Relaxed structures: Li4Rh2HgSi

In Li4Rh2HgSi, every Li atom was replaced by Na, Ag or Cd. Each began in the structure of Li4Rh2HgSi, and the atoms and the lattice relaxed within its symmetry.

Ag4Rh2HgSi (R3m), held on the lattice of Li4Rh2HgSi, relaxed in LDA (VASP):
{"group": "R3m", "cell": {"a": 4.163, "c": 20.841}, "sites": [["Ag", "3a", 0, 0, 0.2429], ["Ag", "3a", 0, 0, 0.3693], ["Ag", "3a", 0, 0, 0.755], ["Ag", "3a", 0, 0, 0.879], ["Hg", "3a", 0, 0, 0.6245], ["Rh", "3a", 0, 0, 0.013], ["Rh", "3a", 0, 0, 0.4904], ["Si", "3a", 0, 0, 0.1259]]}
